Relaxed structures from a DFT study of Rh on Zr's site in ZrO2 (P21/c)

They can include metastable forms and reference structures, such as a clean host or a free molecule. Learned potentials proposed many of the starting structures, and made any amorphous part.

A periodic cell (O48RhZr23, charge +3, net moment 4 μB), relaxed in HSE06:
72
Lattice="6.0144 -5.2253 -5.2696 6.0144 5.2253 -5.2696 3.4302 0 10.5104" pbc="T T T"
O 8.593 0.93 -7.129
Zr 10.218 -0.282 -6.775
Zr 7.431 2.41 -6.41
O 9.017 -1.764 -5.97
O 10.923 1.279 -5.445
O 11.376 -1.289 -5.152
O 6.2 -1.17 -5.173
O 6.224 4.317 -4.976
O 8.141 1.727 -4.484
O 7.846 -3.795 -4.409
Zr 9.888 2.749 -4.23
Zr 9.902 -2.396 -4.148
Zr 12.1 0.214 -3.781
Zr 6.93 0.234 -3.746
O 8.583 -1.016 -3.422
O 5.466 -4.001 -2.886
O 10.475 1.281 -2.807
O 5.377 1.364 -2.758
O 10.981 -1.382 -2.553
O 5.787 -1.381 -2.523
O 5.905 3.913 -2.484
O 7.698 0.859 -1.854
O 12.789 0.926 -1.903
O 7.683 -4.396 -1.816
O 2.511 0.921 -1.797
Zr 9.397 -0.27 -1.566
Zr 14.53 -0.124 -1.569
Zr 4.243 -0.191 -1.544
Zr 6.499 -2.805 -1.117
Zr 6.55 2.349 -1.085
Zr 11.524 2.311 -1.144
O 8.207 -1.747 -0.811
O 8.239 3.494 -0.796
O 3.059 -1.671 -0.749
O 10.051 1.244 -0.157
O 4.922 1.258 -0.113
O 5.413 -1.287 0.104
O 10.553 -1.277 0.081
O 7.256 -3.517 0.746
O 12.403 1.71 0.734
O 7.258 1.711 0.809
Zr 8.961 -2.384 1.067
Zr 8.964 2.853 1.115
Zr 6.066 0.189 1.52
Zr 11.247 0.215 1.473
Rh 0.973 0.071 1.786
O 7.781 4.351 1.827
O 2.493 -0.922 1.877
O 7.78 -0.904 1.856
O 12.924 -0.938 1.89
O 9.668 -3.87 2.421
O 4.467 1.294 2.493
O 9.688 1.338 2.47
O 4.865 -1.387 2.719
O 10.119 -1.316 2.711
O 10.089 3.899 2.797
O 6.823 0.855 3.447
Zr 8.62 -0.091 3.67
Zr 3.464 -0.218 3.808
Zr 10.698 -2.785 4.05
Zr 5.676 2.409 4.169
O 7.295 -1.676 4.437
O 7.407 3.543 4.474
O 8.955 -3.612 4.834
O 4.107 1.267 5.12
O 9.263 1.41 5.094
O 4.55 -1.28 5.391
O 6.426 1.745 6.055
Zr 8.132 -2.414 6.357
Zr 8.12 2.861 6.352
Zr 5.231 0.234 6.787
O 6.912 -0.895 7.07

A periodic cell (O48RhZr23, charge +5, net moment 4 μB), relaxed in HSE06:
72
Lattice="6.0144 -5.2253 -5.2696 6.0144 5.2253 -5.2696 3.4302 0 10.5104" pbc="T T T"
O 8.571 0.882 -7.106
Zr 10.217 -0.255 -6.801
Zr 7.406 2.381 -6.376
O 9.048 -1.763 -6.009
O 10.931 1.264 -5.421
O 6.235 -1.277 -5.152
O 11.422 -1.299 -5.189
O 6.309 4.081 -5.124
O 8.03 -3.642 -4.44
O 8.104 1.758 -4.428
Zr 9.887 2.685 -4.253
Zr 9.918 -2.363 -4.155
Zr 4.815 2.918 -4.163
Zr 12.131 0.199 -3.775
Rh 6.833 -4.96 -3.688
Zr 6.911 0.197 -3.722
O 8.61 -0.953 -3.437
O 5.377 -3.9 -2.806
O 10.553 1.302 -2.793
O 5.391 1.436 -2.733
O 10.994 -1.362 -2.566
O 5.884 4.012 -2.596
O 5.77 -1.316 -2.521
O 7.613 -4.341 -1.999
O 12.868 0.882 -1.881
O 2.5 0.916 -1.763
O 7.682 0.874 -1.785
Zr 9.406 -0.229 -1.55
Zr 14.532 -0.235 -1.553
Zr 4.238 -0.174 -1.515
Zr 6.514 2.425 -1.168
Zr 6.488 -2.773 -1.128
O 8.22 3.533 -0.853
O 8.227 -1.758 -0.831
O 3.099 -1.743 -0.827
O 4.967 1.269 -0.076
O 10.067 1.268 -0.147
O 5.393 -1.301 0.116
O 10.552 -1.287 0.086
O 7.292 -3.562 0.706
O 7.308 1.681 0.804
O 12.389 1.731 0.768
Zr 8.946 -2.38 1.076
Zr 9.104 2.847 1.092
Zr 11.213 0.204 1.497
Zr 5.956 0.11 1.572
O 2.387 -0.816 1.71
O 7.738 -0.84 1.786
O 7.779 4.225 1.822
O 12.885 -1.009 1.853
O 9.606 -3.864 2.549
O 4.426 1.335 2.52
O 9.676 1.355 2.492
O 4.775 -1.335 2.698
O 10.072 -1.324 2.714
O 10.135 3.891 2.74
O 6.762 0.88 3.462
Zr 8.525 -0.176 3.711
Zr 3.398 -0.162 3.807
Zr 5.643 -2.864 4.133
Zr 10.736 -2.763 4.091
Zr 5.621 2.444 4.113
O 7.36 -1.748 4.416
O 7.386 3.487 4.478
O 9.225 1.306 5.136
O 4.105 1.272 5.182
O 9.236 -4.015 5.284
O 4.545 -1.254 5.374
O 6.44 1.751 6.124
Zr 8.051 -2.336 6.334
Zr 5.126 0.169 6.868
O 6.918 -0.763 7.04

A periodic cell (O48RhZr23, charge +5, net moment 2 μB), relaxed in DD-RSH-CAM:
72
Lattice="6.0144 -5.2253 -5.2696 6.0144 5.2253 -5.2696 3.4302 0 10.5104" pbc="T T T"
O 8.646 0.967 -7.147
Zr 10.171 -0.293 -6.699
Zr 7.422 2.368 -6.392
O 9.034 -1.759 -5.867
O 10.98 1.321 -5.472
O 6.226 -1.188 -5.199
O 11.411 -1.234 -5.12
O 6.14 4.122 -4.9
O 7.01 -3.837 -4.673
O 8.208 1.67 -4.509
Zr 9.95 2.711 -4.255
Zr 10.032 -2.314 -4.082
Zr 6.989 0.194 -3.755
Zr 12.178 0.259 -3.784
Rh 6.723 5.12 -3.471
O 8.647 -1.013 -3.374
O 5.385 -4.251 -2.942
O 10.607 1.317 -2.809
O 5.41 1.279 -2.745
O 5.762 -1.447 -2.547
O 11.049 -1.326 -2.521
O 5.81 3.829 -2.44
O 7.651 -4.302 -1.991
O 7.762 0.887 -1.898
O 2.595 1.016 -1.858
O 12.947 0.996 -1.932
Zr 14.509 -0.241 -1.624
Zr 4.241 -0.191 -1.516
Zr 9.468 -0.204 -1.548
Zr 6.596 -2.735 -1.099
Zr 6.589 2.281 -1.072
O 8.194 3.555 -0.888
O 8.23 -1.65 -0.763
O 2.967 -1.566 -0.604
O 10.157 1.308 -0.171
O 4.945 1.286 -0.084
O 5.417 -1.279 0.089
O 10.57 -1.251 0.095
O 7.342 -3.538 0.69
O 7.334 1.664 0.735
O 12.533 1.661 0.69
Zr 8.983 -2.344 1.08
Zr 9.021 2.8 1.087
Zr 6.069 0.206 1.528
Zr 11.284 0.235 1.46
O 2.271 -0.837 1.811
O 7.8 4.29 1.838
O 7.723 -0.944 1.894
O 12.878 -1.042 1.989
O 9.688 -3.845 2.448
O 4.458 1.344 2.505
O 9.736 1.344 2.451
O 4.76 -1.317 2.689
O 10.108 -1.27 2.682
O 10.097 3.89 2.821
O 6.848 0.974 3.343
Zr 8.533 -0.141 3.695
Zr 3.423 -0.139 3.817
Zr 10.819 -2.692 3.925
Zr 5.653 -2.81 4.123
Zr 5.668 2.409 4.159
O 7.27 -1.57 4.523
O 7.396 3.54 4.535
O 9.289 -3.766 5.017
O 4.095 1.292 5.118
O 9.28 1.377 5.106
O 4.499 -1.253 5.397
O 6.416 1.636 5.994
Zr 8.054 -2.25 6.289
Zr 8.033 2.714 6.39
Zr 5.186 0.213 6.808
O 6.837 -0.946 7.205

A periodic cell (O48RhZr23, charge +4, net moment 3 μB), relaxed in DD-RSH-CAM:
72
Lattice="6.0144 -5.2253 -5.2696 6.0144 5.2253 -5.2696 3.4302 0 10.5104" pbc="T T T"
O 8.596 0.941 -7.146
Zr 10.203 -0.25 -6.759
Zr 7.426 2.374 -6.394
O 9.06 -1.752 -5.897
O 10.947 1.321 -5.433
O 6.232 -1.179 -5.182
O 11.424 -1.224 -5.114
O 6.096 4.205 -4.895
O 7.123 -3.799 -4.713
O 8.185 1.672 -4.506
Zr 9.903 2.711 -4.232
Zr 10.026 -2.297 -4.112
Zr 6.963 0.211 -3.76
Zr 12.177 0.241 -3.758
O 8.637 -1.01 -3.386
O 5.326 -4.076 -2.854
O 5.409 1.303 -2.76
O 10.6 1.302 -2.793
O 5.773 -1.382 -2.537
O 11.034 -1.339 -2.519
O 5.805 3.822 -2.401
O 7.636 -4.368 -1.994
O 7.758 0.898 -1.888
O 2.593 1.005 -1.879
O 12.972 0.987 -1.928
Zr 9.441 -0.222 -1.551
Zr 14.549 -0.24 -1.568
Zr 4.222 -0.185 -1.539
Zr 6.464 -2.692 -1.076
Zr 6.566 2.309 -1.093
O 8.194 -1.707 -0.809
O 8.202 3.582 -0.843
O 3.029 -1.632 -0.683
O 10.139 1.287 -0.171
O 4.941 1.284 -0.102
O 5.415 -1.284 0.1
O 10.525 -1.273 0.091
O 7.329 -3.582 0.64
O 12.509 1.649 0.696
O 7.31 1.687 0.748
Zr 8.96 -2.371 1.062
Zr 9.001 2.813 1.094
Zr 6.082 0.22 1.518
Zr 11.247 0.229 1.468
O 2.393 -0.935 1.833
Rh 0.721 -0.018 1.849
O 7.725 -0.946 1.861
O 7.804 4.284 1.873
O 12.845 -1.028 1.965
O 9.693 -3.843 2.434
O 9.703 1.351 2.449
O 4.421 1.323 2.477
O 4.845 -1.349 2.709
O 10.081 -1.267 2.688
O 10.11 3.9 2.827
O 6.819 0.939 3.354
Zr 8.528 -0.16 3.711
Zr 3.517 -0.234 3.817
Zr 10.835 -2.685 3.926
Zr 5.685 -2.849 4.143
Zr 5.669 2.406 4.168
O 7.314 -1.628 4.51
O 7.366 3.543 4.515
O 9.336 -3.735 5.024
O 4.105 1.26 5.107
O 9.268 1.385 5.098
O 4.532 -1.277 5.395
O 6.426 1.667 5.998
Zr 8.088 -2.31 6.326
Zr 8.066 2.79 6.392
Zr 5.21 0.229 6.793
O 6.862 -0.939 7.162

A periodic cell (O48RhZr23, charge +3, net moment 2 μB), relaxed in DD-RSH-CAM:
72
Lattice="6.0144 -5.2253 -5.2696 6.0144 5.2253 -5.2696 3.4302 0 10.5104" pbc="T T T"
O 8.592 0.935 -7.131
Zr 10.22 -0.244 -6.759
Zr 7.411 2.383 -6.379
O 9.064 -1.756 -5.903
O 10.97 1.318 -5.442
O 6.23 -1.182 -5.181
O 11.426 -1.224 -5.104
O 6.099 4.144 -4.952
O 7.12 -3.765 -4.687
O 8.19 1.678 -4.502
Zr 9.927 2.733 -4.248
Zr 10.028 -2.295 -4.108
Zr 6.967 0.213 -3.762
Zr 12.177 0.252 -3.746
O 8.641 -1 -3.39
O 5.315 -4.102 -2.87
O 5.41 1.29 -2.764
O 10.606 1.321 -2.798
O 5.788 -1.414 -2.534
O 11.028 -1.331 -2.512
O 5.803 3.812 -2.405
O 7.667 -4.314 -1.952
O 7.753 0.891 -1.888
O 2.595 0.982 -1.871
O 12.954 0.981 -1.898
Zr 14.547 -0.251 -1.56
Zr 4.252 -0.21 -1.534
Zr 9.44 -0.223 -1.546
Zr 6.548 -2.799 -1.139
Zr 6.567 2.313 -1.091
O 8.207 -1.685 -0.788
O 8.213 3.539 -0.83
O 3.036 -1.652 -0.708
O 10.136 1.289 -0.172
O 4.936 1.29 -0.109
O 5.408 -1.271 0.102
O 10.537 -1.26 0.101
O 7.319 -3.545 0.697
O 12.492 1.67 0.708
O 7.303 1.679 0.756
Zr 8.963 -2.358 1.071
Zr 8.997 2.818 1.087
Zr 6.069 0.21 1.517
Zr 11.253 0.239 1.479
O 2.364 -0.914 1.785
Rh 0.739 -0.029 1.821
O 7.727 -0.941 1.877
O 7.802 4.29 1.876
O 12.85 -1.026 1.957
O 9.699 -3.847 2.432
O 4.46 1.348 2.476
O 9.704 1.352 2.455
O 4.799 -1.327 2.703
O 10.087 -1.274 2.694
O 10.107 3.895 2.818
O 6.826 0.937 3.367
Zr 8.526 -0.161 3.715
Zr 3.407 -0.177 3.788
Zr 10.845 -2.703 3.929
Zr 5.658 -2.818 4.141
Zr 5.659 2.396 4.165
O 7.311 -1.631 4.511
O 7.348 3.536 4.507
O 9.34 -3.738 5.021
O 4.083 1.271 5.1
O 9.262 1.366 5.101
O 4.515 -1.263 5.397
O 6.418 1.663 5.999
Zr 8.098 -2.321 6.334
Zr 8.074 2.793 6.383
Zr 5.21 0.219 6.784
O 6.877 -0.936 7.155

A periodic cell (O48RhZr23, charge +2, net moment 3 μB), relaxed in DD-RSH-CAM:
72
Lattice="6.0144 -5.2253 -5.2696 6.0144 5.2253 -5.2696 3.4302 0 10.5104" pbc="T T T"
O 8.574 0.953 -7.13
Zr 10.181 -0.267 -6.774
Zr 7.385 2.417 -6.387
O 9.012 -1.74 -5.958
O 10.945 1.297 -5.464
O 6.225 -1.195 -5.164
O 11.364 -1.27 -5.133
O 6.192 4.201 -4.98
O 8.155 1.714 -4.486
O 7.942 -3.754 -4.412
Zr 9.918 2.717 -4.253
Zr 9.902 -2.362 -4.137
Zr 12.135 0.22 -3.77
Zr 6.929 0.236 -3.749
O 8.594 -0.991 -3.407
O 5.447 -3.996 -2.896
O 10.532 1.298 -2.824
O 5.389 1.361 -2.763
O 5.786 -1.378 -2.538
O 10.972 -1.359 -2.532
O 5.829 3.906 -2.464
O 7.697 -4.346 -1.864
O 7.712 0.89 -1.875
O 12.842 0.945 -1.919
O 2.532 0.937 -1.814
Zr 4.234 -0.215 -1.55
Zr 9.415 -0.219 -1.556
Zr 14.559 -0.129 -1.53
Zr 6.52 -2.794 -1.144
Zr 6.536 2.353 -1.096
O 8.204 -1.704 -0.804
O 8.212 3.533 -0.841
O 3.038 -1.66 -0.717
O 10.098 1.294 -0.178
O 4.923 1.27 -0.123
O 5.402 -1.283 0.095
O 10.525 -1.245 0.101
O 7.272 -3.517 0.718
O 12.432 1.696 0.719
O 7.272 1.711 0.751
Zr 8.954 -2.361 1.067
Zr 8.97 2.849 1.102
Zr 6.061 0.225 1.501
Zr 11.218 0.246 1.482
O 2.435 -0.928 1.836
Rh 0.868 0.05 1.82
O 7.782 4.328 1.839
O 7.734 -0.909 1.85
O 12.874 -0.948 1.911
O 9.687 -3.866 2.4
O 4.463 1.311 2.474
O 9.678 1.356 2.455
O 4.827 -1.349 2.709
O 10.062 -1.312 2.72
O 10.085 3.906 2.807
O 6.83 0.959 3.356
Zr 8.515 -0.171 3.709
Zr 3.451 -0.18 3.812
Zr 10.698 -2.798 4.036
Zr 5.636 -2.829 4.134
Zr 5.679 2.425 4.16
O 7.255 -1.595 4.487
O 7.369 3.574 4.501
O 9.08 -3.699 4.875
O 4.112 1.294 5.097
O 9.252 1.372 5.099
O 4.499 -1.246 5.407
O 6.434 1.716 6.019
Zr 8.116 -2.383 6.268
Zr 8.105 2.876 6.353
Zr 5.241 0.234 6.787
O 6.891 -0.914 7.132

A periodic cell (O48RhZr23, charge +1, net moment 2 μB), relaxed in DD-RSH-CAM:
72
Lattice="6.0144 -5.2253 -5.2696 6.0144 5.2253 -5.2696 3.4302 0 10.5104" pbc="T T T"
O 8.565 0.936 -7.136
Zr 10.209 -0.234 -6.786
Zr 7.368 2.414 -6.383
O 9.02 -1.737 -5.978
O 10.938 1.297 -5.451
O 6.238 -1.219 -5.156
O 11.368 -1.26 -5.132
O 6.233 4.131 -5.023
O 8.134 1.69 -4.51
O 7.99 -3.756 -4.43
Zr 9.821 2.821 -4.194
Zr 9.905 -2.352 -4.15
Zr 6.924 0.234 -3.755
Zr 12.103 0.249 -3.763
O 8.588 -0.99 -3.407
O 5.423 -3.982 -2.852
O 10.513 1.339 -2.809
O 5.384 1.359 -2.768
O 5.781 -1.375 -2.529
O 10.962 -1.332 -2.53
O 5.854 3.902 -2.475
O 7.696 -4.328 -1.897
O 7.713 0.908 -1.882
O 12.841 0.955 -1.917
O 2.527 0.929 -1.815
Zr 9.403 -0.22 -1.551
Zr 4.224 -0.217 -1.547
Zr 14.555 -0.144 -1.533
Zr 6.477 -2.811 -1.137
Zr 6.533 2.366 -1.102
O 3.034 -1.687 -0.762
O 8.183 -1.697 -0.804
O 8.193 3.546 -0.767
O 10.098 1.283 -0.166
O 4.923 1.282 -0.134
O 5.371 -1.271 0.108
O 10.518 -1.254 0.097
O 7.275 -3.529 0.707
O 12.432 1.695 0.732
O 7.269 1.702 0.754
Zr 8.951 -2.371 1.052
Zr 8.955 2.864 1.111
Zr 6.06 0.224 1.504
Zr 11.215 0.245 1.491
O 7.743 -0.912 1.845
Rh 0.922 0.047 1.79
O 2.561 -0.942 1.885
O 12.892 -0.938 1.892
O 7.757 4.331 1.857
O 9.688 -3.865 2.396
O 4.506 1.349 2.476
O 9.674 1.357 2.465
O 4.904 -1.328 2.746
O 10.069 -1.316 2.719
O 10.079 3.91 2.79
O 6.846 0.956 3.366
Zr 8.512 -0.183 3.712
Zr 3.417 -0.223 3.754
Zr 10.703 -2.798 4.038
Zr 5.632 -2.824 4.142
Zr 5.664 2.412 4.152
O 7.276 -1.616 4.491
O 7.361 3.575 4.498
O 9.093 -3.728 4.896
O 4.098 1.282 5.077
O 9.232 1.343 5.099
O 4.501 -1.258 5.404
O 6.423 1.72 6.017
Zr 8.123 -2.402 6.29
Zr 8.118 2.881 6.348
Zr 5.233 0.231 6.765
O 6.898 -0.902 7.116

A periodic cell (O48RhZr23, net moment 1 μB), relaxed in DD-RSH-CAM:
72
Lattice="6.0144 -5.2253 -5.2696 6.0144 5.2253 -5.2696 3.4302 0 10.5104" pbc="T T T"
O 8.566 0.918 -7.115
Zr 10.24 -0.242 -6.786
Zr 7.317 -2.88 -6.367
Zr 7.359 2.42 -6.375
O 9.024 -1.742 -6.006
O 10.94 1.278 -5.434
O 11.348 -1.29 -5.144
O 6.215 -1.221 -5.131
O 6.237 4.094 -5.1
O 8.024 -3.628 -4.453
O 8.126 1.707 -4.496
Zr 9.752 -2.441 -4.156
Zr 9.825 2.81 -4.185
Zr 12.075 0.202 -3.765
Zr 6.917 0.24 -3.741
O 8.597 -0.928 -3.409
O 5.432 -3.96 -2.812
O 10.51 1.325 -2.804
O 5.381 1.384 -2.766
O 5.788 -1.356 -2.505
O 10.935 -1.359 -2.513
O 5.89 3.93 -2.502
O 7.732 -4.297 -1.904
O 2.547 0.905 -1.868
O 7.701 0.911 -1.863
O 12.829 0.921 -1.91
Zr 4.23 -0.223 -1.541
Zr 9.397 -0.228 -1.543
Zr 14.561 -0.17 -1.543
Zr 6.485 -2.82 -1.129
Zr 6.512 2.385 -1.094
O 3.052 -1.707 -0.768
O 8.189 -1.707 -0.789
O 8.197 3.542 -0.776
O 10.094 1.268 -0.16
O 4.94 1.257 -0.138
O 5.377 -1.289 0.125
O 10.517 -1.271 0.127
O 7.274 -3.556 0.72
O 12.419 1.686 0.749
O 7.277 1.693 0.755
Zr 8.959 -2.394 1.087
Zr 8.967 2.851 1.102
Zr 6.068 0.223 1.505
Zr 11.217 0.22 1.516
O 7.747 -0.929 1.849
Rh 0.985 0.127 1.764
O 7.748 4.302 1.847
O 2.57 -0.919 1.875
O 12.915 -0.932 1.882
O 9.684 -3.899 2.426
O 4.508 1.317 2.48
O 9.672 1.342 2.473
O 4.903 -1.356 2.749
O 10.071 -1.349 2.755
O 10.086 3.884 2.758
O 6.848 0.936 3.368
Zr 8.531 -0.219 3.723
Zr 3.43 -0.228 3.751
Zr 5.64 -2.848 4.149
Zr 5.662 2.402 4.146
O 7.287 -1.653 4.485
O 7.345 3.564 4.487
O 9.071 -3.781 4.934
O 4.101 1.275 5.092
O 9.235 1.327 5.1
O 4.508 -1.268 5.392
O 6.436 1.716 6.006
Zr 8.135 -2.427 6.312
Zr 8.146 2.899 6.331
Zr 5.25 0.232 6.759
O 6.909 -0.922 7.107

A periodic cell (O48RhZr23, charge -1), relaxed in DD-RSH-CAM:
72
Lattice="6.0144 -5.2253 -5.2696 6.0144 5.2253 -5.2696 3.4302 0 10.5104" pbc="T T T"
O 8.55 0.906 -7.108
Zr 10.256 -0.225 -6.801
Zr 7.328 -2.887 -6.352
Zr 7.354 2.426 -6.368
O 9.033 -1.728 -6.022
O 10.951 1.265 -5.425
O 11.353 -1.285 -5.138
O 6.22 -1.223 -5.127
O 6.22 4.057 -5.128
O 8.036 -3.586 -4.455
O 8.115 1.719 -4.49
Zr 9.733 -2.444 -4.171
Zr 9.823 2.836 -4.177
Zr 12.067 0.203 -3.76
Zr 6.918 0.241 -3.744
O 8.605 -0.911 -3.413
O 5.365 -3.917 -2.802
O 10.505 1.333 -2.793
O 5.373 1.361 -2.773
O 5.805 -1.352 -2.504
O 10.928 -1.351 -2.504
O 5.854 3.89 -2.482
O 2.551 0.898 -1.872
O 7.692 0.907 -1.859
O 12.818 0.91 -1.9
O 7.731 -4.304 -1.841
Zr 4.235 -0.234 -1.547
Zr 9.39 -0.225 -1.541
Zr 14.563 -0.171 -1.539
Zr 6.489 -2.844 -1.135
Zr 6.495 2.388 -1.099
O 3.061 -1.724 -0.792
O 8.194 -1.71 -0.791
O 8.195 3.528 -0.78
O 10.089 1.272 -0.155
O 4.94 1.255 -0.145
O 5.381 -1.281 0.12
O 10.516 -1.268 0.129
O 7.262 -3.536 0.75
O 7.275 1.695 0.758
O 12.411 1.692 0.755
Zr 8.96 -2.399 1.084
Zr 8.961 2.85 1.097
Zr 6.068 0.221 1.51
Zr 11.217 0.223 1.524
O 7.76 -0.92 1.844
Rh 0.986 0.104 1.804
O 7.748 4.307 1.847
O 2.678 -0.924 1.853
O 12.908 -0.926 1.87
O 9.693 -3.907 2.41
O 4.516 1.324 2.477
O 9.666 1.343 2.474
O 10.087 3.884 2.746
O 10.07 -1.352 2.757
O 4.965 -1.349 2.76
O 6.852 0.938 3.37
Zr 3.414 -0.238 3.723
Zr 8.529 -0.225 3.726
Zr 5.658 2.399 4.143
Zr 5.648 -2.842 4.152
O 7.281 -1.644 4.485
O 7.33 3.563 4.483
O 9.051 -3.756 4.891
O 4.106 1.274 5.087
O 9.23 1.314 5.101
O 4.502 -1.271 5.386
O 6.437 1.714 6.005
Zr 8.145 -2.438 6.323
Zr 8.149 2.905 6.33
Zr 5.252 0.23 6.752
O 6.918 -0.925 7.099

A periodic cell (O48RhZr23, charge -2, net moment 1 μB), relaxed in DD-RSH-CAM:
72
Lattice="6.0144 -5.2253 -5.2696 6.0144 5.2253 -5.2696 3.4302 0 10.5104" pbc="T T T"
O 8.529 0.918 -7.123
Zr 10.26 -0.216 -6.82
Zr 7.335 2.43 -6.364
Zr 7.37 -2.869 -6.341
O 9.049 -1.659 -6.061
O 10.966 1.262 -5.418
O 6.186 3.966 -5.171
O 11.387 -1.265 -5.118
O 6.223 -1.231 -5.131
O 8.124 -3.415 -4.537
O 8.114 1.722 -4.491
Zr 9.766 -2.401 -4.195
Zr 9.837 2.835 -4.183
Zr 6.923 0.229 -3.754
Zr 12.07 0.215 -3.748
O 8.632 -0.877 -3.409
O 5.331 -3.914 -2.767
O 5.367 1.272 -2.799
O 10.51 1.344 -2.787
O 5.823 -1.374 -2.516
O 10.945 -1.33 -2.485
O 5.649 3.714 -2.414
O 2.566 0.897 -1.881
O 7.693 0.907 -1.858
O 12.824 0.905 -1.879
O 7.771 -4.267 -1.771
Zr 4.248 -0.248 -1.561
Zr 9.394 -0.221 -1.535
Zr 14.571 -0.187 -1.526
Zr 6.496 -2.85 -1.134
Zr 6.474 2.36 -1.101
O 3.057 -1.727 -0.797
O 8.193 -1.692 -0.779
O 8.18 3.52 -0.79
O 4.937 1.255 -0.154
O 10.083 1.279 -0.154
O 5.381 -1.272 0.113
O 10.511 -1.264 0.134
O 7.255 -3.509 0.786
O 7.267 1.699 0.782
O 12.408 1.705 0.754
Zr 8.966 -2.393 1.093
Zr 8.955 2.852 1.091
Zr 6.059 0.219 1.516
Zr 11.207 0.236 1.521
O 7.763 -0.909 1.845
O 12.885 -0.896 1.816
Rh 0.988 0.08 1.827
O 7.76 4.319 1.846
O 2.72 -0.937 1.857
O 9.694 -3.909 2.411
O 4.522 1.338 2.474
O 9.642 1.358 2.474
O 10.098 3.891 2.733
O 5 -1.347 2.76
O 10.07 -1.344 2.754
O 6.845 0.929 3.384
Zr 3.394 -0.236 3.713
Zr 8.531 -0.228 3.727
Zr 5.649 -2.838 4.15
Zr 5.643 2.401 4.138
O 7.295 -1.658 4.479
O 7.301 3.561 4.476
O 9.07 -3.775 4.903
O 4.107 1.276 5.096
O 9.226 1.288 5.096
O 4.495 -1.269 5.379
O 6.428 1.702 6.006
Zr 8.163 -2.461 6.329
Zr 8.122 2.877 6.339
Zr 5.24 0.221 6.752
O 6.917 -0.941 7.094

A periodic cell (O48RhZr23, charge -3), relaxed in DD-RSH-CAM:
72
Lattice="6.0144 -5.2253 -5.2696 6.0144 5.2253 -5.2696 3.4302 0 10.5104" pbc="T T T"
O 8.489 0.826 -7.093
Zr 10.322 -0.193 -6.834
Zr 7.359 2.372 -6.385
Zr 7.433 -2.891 -6.302
O 9.089 -1.677 -6.053
O 10.968 1.247 -5.323
O 6.146 3.762 -5.237
O 6.241 -1.296 -5.128
O 11.444 -1.252 -5.117
O 8.109 1.741 -4.479
O 8.143 -3.303 -4.416
Zr 9.842 -2.339 -4.183
Zr 9.833 2.86 -4.176
Zr 4.726 -2.471 -4.115
Zr 6.931 0.203 -3.768
Zr 12.085 0.243 -3.717
O 8.685 -0.819 -3.429
O 5.387 1.269 -2.812
O 10.522 1.365 -2.742
O 5.126 -3.747 -2.572
O 5.865 -1.324 -2.521
O 10.96 -1.322 -2.489
O 5.63 3.713 -2.42
O 2.665 0.972 -1.951
O 7.688 0.896 -1.854
O 12.846 0.892 -1.84
O 7.694 -4.292 -1.637
Zr 4.262 -0.247 -1.569
Zr 9.386 -0.217 -1.528
Zr 14.596 -0.238 -1.54
Zr 6.477 -2.87 -1.118
Zr 6.473 2.379 -1.127
O 3.106 -1.789 -0.863
O 8.211 -1.696 -0.784
O 8.212 3.473 -0.846
O 4.941 1.266 -0.155
O 10.075 1.269 -0.146
O 5.381 -1.255 0.115
O 10.524 -1.269 0.135
Rh 1.165 0.185 0.655
O 7.262 1.717 0.784
O 12.379 1.719 0.783
O 7.24 -3.458 0.864
Zr 8.975 -2.409 1.094
Zr 8.973 2.843 1.064
Zr 6.063 0.219 1.518
Zr 11.211 0.218 1.525
O 2.72 -0.814 1.703
O 7.78 -0.892 1.823
O 12.894 -0.895 1.8
O 7.793 4.329 1.83
O 9.702 -3.936 2.461
O 9.638 1.348 2.466
O 4.532 1.369 2.477
O 4.971 -1.344 2.735
O 10.134 3.868 2.712
O 10.072 -1.385 2.751
O 6.842 0.894 3.393
Zr 3.264 -0.178 3.623
Zr 8.542 -0.271 3.73
Zr 5.641 2.379 4.142
Zr 5.633 -2.822 4.154
O 7.326 -1.714 4.459
O 7.282 3.543 4.464
O 9.099 -3.905 5.059
O 9.24 1.199 5.091
O 4.089 1.276 5.11
O 4.507 -1.276 5.368
O 6.423 1.679 5.984
Zr 8.103 2.845 6.377
Zr 5.225 0.206 6.747
O 6.929 -0.931 7.077

A periodic cell (O48RhZr23, charge +3, net moment 4 μB), relaxed in DD-RSH-CAM:
72
Lattice="6.0144 -5.2253 -5.2696 6.0144 5.2253 -5.2696 3.4302 0 10.5104" pbc="T T T"
O 8.588 0.951 -7.136
Zr 10.19 -0.282 -6.764
Zr 7.426 2.435 -6.395
O 9.01 -1.746 -5.949
O 10.949 1.278 -5.447
O 6.175 -1.172 -5.171
O 11.367 -1.287 -5.13
O 6.183 4.243 -4.978
O 8.167 1.709 -4.493
O 7.928 -3.764 -4.42
Zr 9.925 2.712 -4.256
Zr 9.911 -2.386 -4.136
Zr 6.937 0.234 -3.752
Zr 12.127 0.207 -3.768
O 8.576 -1.029 -3.401
O 5.445 -4.013 -2.882
O 5.393 1.345 -2.77
O 10.505 1.271 -2.81
O 5.784 -1.403 -2.526
O 10.967 -1.381 -2.534
O 5.84 3.891 -2.46
O 7.708 -4.356 -1.86
O 7.707 0.872 -1.875
O 12.825 0.964 -1.913
O 2.536 0.923 -1.813
Zr 9.388 -0.273 -1.56
Zr 4.255 -0.205 -1.557
Zr 14.548 -0.125 -1.53
Zr 11.511 2.304 -1.152
Zr 6.524 -2.817 -1.122
Zr 6.544 2.34 -1.091
O 8.196 -1.722 -0.78
O 8.225 3.519 -0.823
O 3.061 -1.656 -0.725
O 10.059 1.25 -0.17
O 4.933 1.255 -0.125
O 5.415 -1.292 0.107
O 10.535 -1.273 0.099
O 7.276 -3.536 0.731
O 12.416 1.692 0.704
O 7.274 1.699 0.776
Zr 8.961 -2.379 1.078
Zr 8.957 2.859 1.109
Zr 6.077 0.194 1.516
Zr 11.251 0.221 1.477
O 2.44 -0.937 1.831
Rh 0.879 0.037 1.825
O 12.893 -0.952 1.913
O 7.76 -0.93 1.893
O 7.779 4.329 1.854
O 9.69 -3.867 2.416
O 4.489 1.284 2.482
O 9.688 1.347 2.461
O 4.82 -1.388 2.713
O 10.101 -1.307 2.722
O 10.084 3.906 2.804
O 6.848 0.906 3.405
Zr 8.626 -0.063 3.664
Zr 3.456 -0.185 3.814
Zr 10.708 -2.796 4.038
Zr 5.685 2.413 4.171
O 7.229 -1.605 4.463
O 7.372 3.571 4.498
O 9.023 -3.634 4.856
O 4.118 1.271 5.111
O 9.279 1.411 5.088
O 4.526 -1.274 5.395
O 6.437 1.719 6.031
Zr 8.14 -2.434 6.347
Zr 8.113 2.87 6.353
Zr 5.24 0.233 6.791
O 6.908 -0.918 7.073
